Relaxed structures: MnCoGa2

One point defect at a time was put into MnCoGa2: Mn vacancy; Co vacancy; Mn-on-Ga antisite. The perfect cell has 32 atoms. Its lattice was held, and the atoms relaxed.

A neutral Mn vacancy in MnCoGa2 (I4/mmm), 32-atom cell, spin-polarized, relaxed in PBEsol:
{"group": "I4/mmm", "cell": {"a": 7.712, "c": 13.159}, "sites": [["Co", "4d", 0, 0.5, 0.25], ["Co", "4e", 0, 0, 0.2475], ["Co", "8h", 0.2434, 0.2434, 0.5], ["Ga", "16n", 0, 0.2433, 0.119], ["Ga", "16n", 0, 0.2514, 0.3733], ["Mn", "2b", 0, 0, 0.5], ["Mn", "4c", 0, 0.5, 0], ["Mn", "8f", 0.25, 0.25, 0.25]]}

A neutral Mn vacancy in MnCoGa2 (I4/mmm), 32-atom cell, spin-polarized, relaxed in r2SCAN (doubtful):
{"group": "I4/mmm", "cell": {"a": 7.611, "c": 14.457}, "sites": [["Co", "4d", 0, 0.5, 0.25], ["Co", "4e", 0, 0, 0.2473], ["Co", "8h", 0.2435, 0.2435, 0.5], ["Ga", "16n", 0, 0.2442, 0.1188], ["Ga", "16n", 0, 0.2518, 0.3738], ["Mn", "2b", 0, 0, 0.5], ["Mn", "4c", 0, 0.5, 0], ["Mn", "8f", 0.25, 0.25, 0.25]]}

A neutral Co vacancy in MnCoGa2 (I4/mmm), 32-atom cell, spin-polarized, relaxed in PBEsol:
{"group": "I4/mmm", "cell": {"a": 7.712, "c": 13.159}, "sites": [["Co", "2a", 0, 0, 0], ["Co", "4c", 0, 0.5, 0], ["Co", "8f", 0.25, 0.25, 0.25], ["Ga", "16n", 0, 0.2458, 0.3761], ["Ga", "16n", 0, 0.2504, 0.1261], ["Mn", "4d", 0, 0.5, 0.25], ["Mn", "4e", 0, 0, 0.2488], ["Mn", "8h", 0.2467, 0.2467, 0]]}

A neutral Co vacancy in MnCoGa2 (I4/mmm), 32-atom cell, spin-polarized, relaxed in r2SCAN (doubtful):
{"group": "I4/mmm", "cell": {"a": 7.611, "c": 14.457}, "sites": [["Co", "2a", 0, 0, 0], ["Co", "4c", 0, 0.5, 0], ["Co", "8f", 0.25, 0.25, 0.25], ["Ga", "16n", 0, 0.2488, 0.3755], ["Ga", "16n", 0, 0.249, 0.127], ["Mn", "4d", 0, 0.5, 0.25], ["Mn", "4e", 0, 0, 0.2518], ["Mn", "8h", 0.2474, 0.2474, 0]]}

A neutral Mn-on-Ga antisite in MnCoGa2 (I4/mmm), 32-atom cell, spin-polarized, relaxed in PBEsol:
32
Lattice="0 -5.453 -5.453 0 5.453 -5.453 6.5794 5.453 0" pbc="T T T"
Mn 3.279 2.721 -10.9
Ga 1.636 1.363 -9.543
Ga 4.929 4.085 -9.538
Mn 0.018 -2.705 -8.158
Mn 3.279 0.006 -8.185
Co 3.28 2.719 -8.187
Co 6.565 5.465 -8.191
Mn 1.752 -1.363 -6.816
Ga 1.639 1.308 -6.814
Ga 4.929 1.368 -6.821
Ga 1.657 4.09 -6.816
Ga 4.949 4.09 -6.816
Ga 4.929 6.811 -6.812
Mn 0.018 -0.021 -5.474
Mn 3.277 2.732 -5.459
Co 6.576 8.198 -5.471
Co 3.299 0.01 -5.443
Co 6.565 2.715 -5.441
Co 3.28 5.461 -5.445
Ga 1.639 -1.361 -4.145
Ga 1.633 1.363 -4.09
Ga 4.928 1.363 -4.09
Ga 4.929 4.094 -4.095
Ga 4.972 6.816 -4.09
Ga 1.639 4.088 -4.035
Mn 3.277 -0.006 -2.721
Co 3.299 2.716 -2.737
Mn 6.575 2.732 -2.721
Co 6.576 5.435 -2.708
Ga 1.639 1.418 -1.365
Ga 4.888 4.09 -1.363
Mn 6.575 5.447 -0.006

A neutral Mn-on-Ga antisite in MnCoGa2 (I4/mmm), 32-atom cell, spin-polarized, relaxed in r2SCAN (doubtful: it relaxed to a cell whose proportions differ from the given one's by over 8%):
32
Lattice="0 -5.3816 -5.3816 0 5.3816 -5.3816 7.2286 5.3816 0" pbc="T T T"
Mn 3.609 2.673 -10.745
Ga 1.791 1.345 -9.418
Ga 5.417 4.037 -9.422
Co 0.007 -0.005 -8.067
Mn 3.609 0.018 -8.091
Co 3.61 2.689 -8.074
Mn 3.61 5.371 -8.061
Mn 1.872 -1.345 -6.727
Ga 1.8 1.308 -6.717
Ga 5.417 1.341 -6.726
Ga 1.796 4.036 -6.727
Ga 5.447 4.036 -6.727
Ga 5.417 6.731 -6.728
Co 0.007 -2.686 -5.387
Mn -0.001 0.01 -5.371
Co 3.64 0.023 -5.358
Mn 3.61 2.702 -5.393
Co 3.61 5.383 -5.38
Co 7.214 8.077 -5.386
Ga 1.8 -1.335 -4.074
Ga 1.821 1.345 -4.036
Ga 5.442 1.345 -4.036
Ga 1.8 4.026 -3.999
Ga 5.417 4.035 -4.032
Ga 5.432 6.727 -4.036
Mn -0.001 2.681 -2.701
Co 3.64 2.668 -2.714
Mn 7.218 2.703 -2.678
Co 7.214 5.377 -2.686
Ga 1.8 1.383 -1.355
Ga 5.372 4.036 -1.345
Mn 7.218 5.369 -0.012
